Relaxed structures: Ti3Zn2Ga

In Ti3Zn2Ga, one Ga atom in 6 was replaced by Al, Si or Cd. All runs used one cell of 36 atoms, in which the atoms and the lattice relaxed.

Ti3Zn2Ga (C2/m), relaxed in r2SCAN:
{"group": "C2/m", "cell": {"a": 3.997, "b": 11.983, "c": 3.824, "beta": 90.02}, "sites": [["Ga", "2d", 0, 0.5, 0.5], ["Ti", "2a", 0, 0, 0], ["Ti", "4g", 0, 0.3337, 0], ["Zn", "4h", 0, 0.1686, 0.5]]}

Ti3Zn2Ga (C2/m), relaxed in PBEsol:
{"group": "C2/m", "cell": {"a": 3.951, "b": 11.846, "c": 3.822, "beta": 90.02}, "sites": [["Ga", "2d", 0, 0.5, 0.5], ["Ti", "2a", 0, 0, 0], ["Ti", "4g", 0, 0.3337, 0], ["Zn", "4h", 0, 0.1685, 0.5]]}

Ti3Zn2Ga (C2/m), relaxed in r2SCAN+D3(BJ):
{"group": "C2/m", "cell": {"a": 3.966, "b": 11.889, "c": 3.801, "beta": 90.03}, "sites": [["Ga", "2d", 0, 0.5, 0.5], ["Ti", "2a", 0, 0, 0], ["Ti", "4g", 0, 0.3336, 0], ["Zn", "4h", 0, 0.1685, 0.5]]}

Ti3Zn2Ga (C2/m), relaxed in HSE06:
{"group": "C2/m", "cell": {"a": 4.006, "b": 12.021, "c": 3.845, "beta": 90.01}, "sites": [["Ga", "2d", 0, 0.5, 0.5], ["Ti", "2a", 0, 0, 0], ["Ti", "4g", 0, 0.334, 0], ["Zn", "4h", 0, 0.1685, 0.5]]}

Al substituting for Ga in Ti3Zn2Ga (C2/m), 1 in 6, relaxed in r2SCAN:
{"group": "C2/m", "cell": {"a": 11.985, "b": 11.974, "c": 8.656, "beta": 117.51}, "sites": [["Al", "2d", 0, 0.5, 0.5], ["Ga", "2a", 0, 0, 0], ["Ga", "4i", 0.1672, 0, 0.5003], ["Ga", "4i", 0.1674, 0.5, 0.0002], ["Ti", "4i", 0.0831, 0, 0.7495], ["Ti", "4i", 0.0832, 0.5, 0.2476], ["Ti", "4i", 0.2488, 0, 0.2487], ["Ti", "8j", 0.0836, 0.1663, 0.2506], ["Ti", "8j", 0.084, 0.333, 0.7517], ["Ti", "8j", 0.25, 0.1665, 0.75], ["Zn", "4g", 0, 0.3308, 0], ["Zn", "4h", 0, 0.1688, 0.5], ["Zn", "8j", 0.1652, 0.333, 0.4998], ["Zn", "8j", 0.1663, 0.1682, 0.9999]]}

Al substituting for Ga in Ti3Zn2Ga (C2/m), 1 in 6, relaxed in PBEsol:
{"group": "C2/m", "cell": {"a": 11.842, "b": 11.837, "c": 8.632, "beta": 117.23}, "sites": [["Al", "2d", 0, 0.5, 0.5], ["Ga", "2a", 0, 0, 0], ["Ga", "4i", 0.1672, 0, 0.5002], ["Ga", "4i", 0.1674, 0.5, 0.0002], ["Ti", "4i", 0.0831, 0, 0.7495], ["Ti", "4i", 0.0832, 0.5, 0.2476], ["Ti", "4i", 0.2487, 0, 0.2485], ["Ti", "8j", 0.0835, 0.1664, 0.2504], ["Ti", "8j", 0.084, 0.333, 0.7518], ["Ti", "8j", 0.25, 0.3335, 0.2499], ["Zn", "4g", 0, 0.3309, 0], ["Zn", "4h", 0, 0.1688, 0.5], ["Zn", "8j", 0.1655, 0.3327, 0.4999], ["Zn", "8j", 0.1664, 0.1682, 0.9999]]}

Al substituting for Ga in Ti3Zn2Ga (C2/m), 1 in 6, relaxed in HSE06:
{"group": "C2/m", "cell": {"a": 12.012, "b": 12.015, "c": 8.693, "beta": 117.44}, "sites": [["Al", "2d", 0, 0.5, 0.5], ["Ga", "2a", 0, 0, 0], ["Ga", "4i", 0.1671, 0, 0.5002], ["Ga", "4i", 0.1672, 0.5, 0.0001], ["Ti", "4i", 0.0831, 0, 0.7496], ["Ti", "4i", 0.0832, 0.5, 0.2481], ["Ti", "4i", 0.2491, 0, 0.2492], ["Ti", "8j", 0.0835, 0.166, 0.2504], ["Ti", "8j", 0.0838, 0.3334, 0.7512], ["Ti", "8j", 0.25, 0.3339, 0.2498], ["Zn", "4g", 0, 0.331, 0], ["Zn", "4h", 0, 0.1687, 0.5], ["Zn", "8j", 0.1656, 0.3326, 0.4999], ["Zn", "8j", 0.1664, 0.1682, 0]]}

Si substituting for Ga in Ti3Zn2Ga (C2/m), 1 in 6, relaxed in r2SCAN:
{"group": "C2/m", "cell": {"a": 11.975, "b": 11.968, "c": 8.616, "beta": 117.61}, "sites": [["Ga", "2a", 0, 0, 0], ["Ga", "4i", 0.1661, 0.5, 0.0011], ["Ga", "4i", 0.1662, 0, 0.4997], ["Si", "2d", 0, 0.5, 0.5], ["Ti", "4i", 0.0833, 0.5, 0.2539], ["Ti", "4i", 0.0835, 0, 0.7503], ["Ti", "4i", 0.2478, 0.5, 0.7476], ["Ti", "8j", 0.0822, 0.3352, 0.747], ["Ti", "8j", 0.0832, 0.1666, 0.2498], ["Ti", "8j", 0.2499, 0.1664, 0.7495], ["Zn", "4g", 0, 0.3325, 0], ["Zn", "4h", 0, 0.1684, 0.5], ["Zn", "8j", 0.167, 0.1689, 0.9999], ["Zn", "8j", 0.1674, 0.3308, 0.5002]]}

Si substituting for Ga in Ti3Zn2Ga (C2/m), 1 in 6, relaxed in PBEsol:
{"group": "C2/m", "cell": {"a": 11.837, "b": 11.815, "c": 8.601, "beta": 117.31}, "sites": [["Ga", "2a", 0, 0, 0], ["Ga", "4i", 0.166, 0.5, 0.001], ["Ga", "4i", 0.166, 0, 0.4995], ["Si", "2d", 0, 0.5, 0.5], ["Ti", "4i", 0.0836, 0, 0.7503], ["Ti", "4i", 0.0836, 0.5, 0.2544], ["Ti", "4i", 0.2479, 0.5, 0.7477], ["Ti", "8j", 0.0821, 0.3352, 0.7467], ["Ti", "8j", 0.0833, 0.1666, 0.25], ["Ti", "8j", 0.2498, 0.1664, 0.7491], ["Zn", "4g", 0, 0.3326, 0], ["Zn", "4h", 0, 0.1683, 0.5], ["Zn", "8j", 0.167, 0.1689, 0.9999], ["Zn", "8j", 0.1673, 0.331, 0.5003]]}

Si substituting for Ga in Ti3Zn2Ga (C2/m), 1 in 6, relaxed in HSE06:
{"group": "C2/m", "cell": {"a": 11.993, "b": 11.995, "c": 8.663, "beta": 117.51}, "sites": [["Ga", "2a", 0, 0, 0], ["Ga", "4i", 0.1662, 0, 0.4998], ["Ga", "4i", 0.1662, 0.5, 0.0008], ["Si", "2d", 0, 0.5, 0.5], ["Ti", "4i", 0.0832, 0.5, 0.2536], ["Ti", "4i", 0.0835, 0, 0.7505], ["Ti", "4i", 0.2476, 0.5, 0.747], ["Ti", "8j", 0.0821, 0.3357, 0.7465], ["Ti", "8j", 0.0832, 0.1662, 0.2496], ["Ti", "8j", 0.25, 0.3338, 0.2499], ["Zn", "4g", 0, 0.3324, 0], ["Zn", "4h", 0, 0.1684, 0.5], ["Zn", "8j", 0.1669, 0.1688, 0.9998], ["Zn", "8j", 0.1676, 0.3306, 0.5001]]}

Cd substituting for Ga in Ti3Zn2Ga (C2/m), 1 in 6, relaxed in r2SCAN:
{"group": "C2/m", "cell": {"a": 12.019, "b": 12.023, "c": 8.669, "beta": 117.54}, "sites": [["Cd", "2d", 0, 0.5, 0.5], ["Ga", "2a", 0, 0, 0], ["Ga", "4i", 0.1675, 0, 0.5007], ["Ga", "4i", 0.1677, 0.5, 0.9976], ["Ti", "4i", 0.0831, 0, 0.7495], ["Ti", "4i", 0.0841, 0.5, 0.2428], ["Ti", "4i", 0.2452, 0, 0.2454], ["Ti", "8j", 0.0832, 0.1659, 0.2499], ["Ti", "8j", 0.0855, 0.3305, 0.7559], ["Ti", "8j", 0.2499, 0.334, 0.2486], ["Zn", "4g", 0, 0.3297, 0], ["Zn", "4h", 0, 0.1689, 0.5], ["Zn", "8j", 0.166, 0.1677, 0.0003], ["Zn", "8j", 0.1668, 0.3311, 0.4996]]}

Cd substituting for Ga in Ti3Zn2Ga (C2/m), 1 in 6, relaxed in PBEsol:
{"group": "C2/m", "cell": {"a": 11.89, "b": 11.894, "c": 8.635, "beta": 117.34}, "sites": [["Cd", "2d", 0, 0.5, 0.5], ["Ga", "2a", 0, 0, 0], ["Ga", "4i", 0.1674, 0, 0.5007], ["Ga", "4i", 0.1677, 0.5, 0.9977], ["Ti", "4i", 0.0831, 0, 0.7497], ["Ti", "4i", 0.084, 0.5, 0.2429], ["Ti", "4i", 0.2453, 0, 0.2456], ["Ti", "8j", 0.0832, 0.166, 0.2499], ["Ti", "8j", 0.0855, 0.3306, 0.7558], ["Ti", "8j", 0.2498, 0.3338, 0.2486], ["Zn", "4g", 0, 0.3298, 0], ["Zn", "4h", 0, 0.1688, 0.5], ["Zn", "8j", 0.166, 0.1677, 0.0003], ["Zn", "8j", 0.1668, 0.3311, 0.4996]]}

Cd substituting for Ga in Ti3Zn2Ga (C2/m), 1 in 6, relaxed in r2SCAN+D3(BJ):
{"group": "C2/m", "cell": {"a": 11.926, "b": 11.929, "c": 8.613, "beta": 117.51}, "sites": [["Cd", "2d", 0, 0.5, 0.5], ["Ga", "2a", 0, 0, 0], ["Ga", "4i", 0.1675, 0, 0.5007], ["Ga", "4i", 0.1677, 0.5, 0.9976], ["Ti", "4i", 0.083, 0, 0.7495], ["Ti", "4i", 0.084, 0.5, 0.2429], ["Ti", "4i", 0.2453, 0, 0.2455], ["Ti", "8j", 0.0832, 0.166, 0.2499], ["Ti", "8j", 0.0855, 0.3305, 0.7559], ["Ti", "8j", 0.2498, 0.3339, 0.2486], ["Zn", "4g", 0, 0.3298, 0], ["Zn", "4h", 0, 0.1688, 0.5], ["Zn", "8j", 0.166, 0.1676, 0.0003], ["Zn", "8j", 0.1669, 0.3312, 0.4996]]}

Cd substituting for Ga in Ti3Zn2Ga (C2/m), 1 in 6, relaxed in HSE06:
{"group": "C2/m", "cell": {"a": 12.042, "b": 12.047, "c": 8.721, "beta": 117.4}, "sites": [["Cd", "2d", 0, 0.5, 0.5], ["Ga", "2a", 0, 0, 0], ["Ga", "4i", 0.1675, 0.5, 0.9979], ["Ga", "4i", 0.1676, 0, 0.5005], ["Ti", "4i", 0.0831, 0, 0.7496], ["Ti", "4i", 0.0841, 0.5, 0.2431], ["Ti", "4i", 0.2452, 0, 0.2451], ["Ti", "8j", 0.0831, 0.1657, 0.2498], ["Ti", "8j", 0.0856, 0.3308, 0.756], ["Ti", "8j", 0.2499, 0.1657, 0.7509], ["Zn", "4g", 0, 0.33, 0], ["Zn", "4h", 0, 0.1687, 0.5], ["Zn", "8j", 0.1661, 0.1678, 0.0003], ["Zn", "8j", 0.1667, 0.3314, 0.4996]]}
